Magnetic moments of Rb2Mn3HfF12 (R-3m)

The starting structure is that of Cs2Cu3ZrF12 (R-3m), with Cu replaced by Mn, Cs replaced by Rb, and Zr replaced by Hf.

Method
VASP relaxed the atoms and the lattice in PBE+U, with PBE PAW potentials (F, Mn_pv, Rb_sv, Hf_pv), a 520 eV cutoff, Gaussian smearing of 0.05 eV, U = 3.9 eV on Mn d and 4×4×4 k-points along the computed cell's own vectors. r2SCAN was run once at that geometry, with no U, from the same starting spins. The spins are collinear and spin–orbit coupling is left out, so no moment has an orbital part. An atom's moment is the part within a sphere round it, so the atoms' moments needn't add up to the cell's. In a test, such moments on V to Ni lay typically 0.2 to 0.4 μB from measured ordered moments. In a test, a search of spin orders like the one below ended with antiparallel spins for three in four known antiferromagnets, and with parallel ones for seven in eight ferromagnets.

Computing times, on virtual CPUs of a shared server
Method | k-points | Work | Runs | Total CPU time
PBE+U (VASP) | 4×4×4 | 1 cell of 18 atoms, relaxed | 5 | 3.4 h
r2SCAN (VASP) | 4×4×4 | 1 cell of 18 atoms, fixed geometry | 1 | 2 h
A total includes any relaxation, mostly from another method's geometry, and further runs for band edges, spin states, other properties or references, whose cells and meshes can differ.

The PBE+U formation energy is against the pure elements, each relaxed by the same method but with no U on Mn. It includes the fitted corrections of Wang et al. (2021) that the Materials Project uses: −0.462 eV for each F and −1.668 eV for each Mn. In a test on known compounds, such values lay typically 0.05 eV per atom from measured enthalpies, and over 0.18 in one case of ten. It doesn't show whether the crystal is stable against other compounds.

Structure
The crystal is trigonal (R-3m). Its 18-atom cell in JSON:
{"lattice_angstrom": [[3.8385, 2.2161, 6.667], [-3.8385, 2.2161, 6.667], [0.0, -4.4323, 6.667]], "species": ["F", "F", "F", "F", "F", "F", "F", "F", "F", "F", "F", "F", "Mn", "Mn", "Mn", "Rb", "Rb", "Hf"], "fractional": [[0.4336, 0.4336, 0.8048], [0.8048, 0.4336, 0.4336], [0.4336, 0.8048, 0.4336], [0.5664, 0.1952, 0.5664], [0.5664, 0.5664, 0.1952], [0.1952, 0.5664, 0.5664], [0.5813, 0.1744, 0.1744], [0.1744, 0.1744, 0.5813], [0.1744, 0.5813, 0.1744], [0.8256, 0.4187, 0.8256], [0.4187, 0.8256, 0.8256], [0.8256, 0.8256, 0.4187], [0.0, 0.5, 0.5], [0.5, 0.0, 0.5], [0.5, 0.5, 0.0], [0.908, 0.908, 0.908], [0.092, 0.092, 0.092], [0.5, 0.5, 0.5]]}

Spin moments in μB, in the same order of atoms:
PBE+U: −0.01 0.01 0.01 0.01 −0.01 0.01 0.00 0.04 0.00 0.00 0.00 0.04 4.67 4.67 −4.67 0.00 0.00 0.01
r2SCAN: −0.02 0.02 0.02 0.02 −0.02 0.02 0.00 0.06 0.00 0.00 0.00 0.06 4.62 4.62 −4.61 0.00 0.00 0.01

Results
Property | Method and value
Net spin moment of the 18-atom cell | PBE+U gives 5.00 μB, r2SCAN gives 5.00 μB
Formation energy | PBE+U gives −3.329 eV/atom
Volume | PBE+U gives 18.90 Å³ per atom

In PBE+U the state given has antiparallel spins that don't cancel, and a gap at the computed k-points. Its spins started with sizes of 5 μB on Mn. The crystal was first relaxed from a start with parallel spins, and one other pattern of signs was then tried at that geometry. That lay 8 meV per atom of Mn below the first state, so it was relaxed in its turn and is the one given. The first had parallel spins, with a net moment of 15.00 μB for this cell. So small a difference leaves the true order open. The relaxation kept the symmetry of the atoms and their starting spins. Any distortions of under 0.02 Å were then averaged out.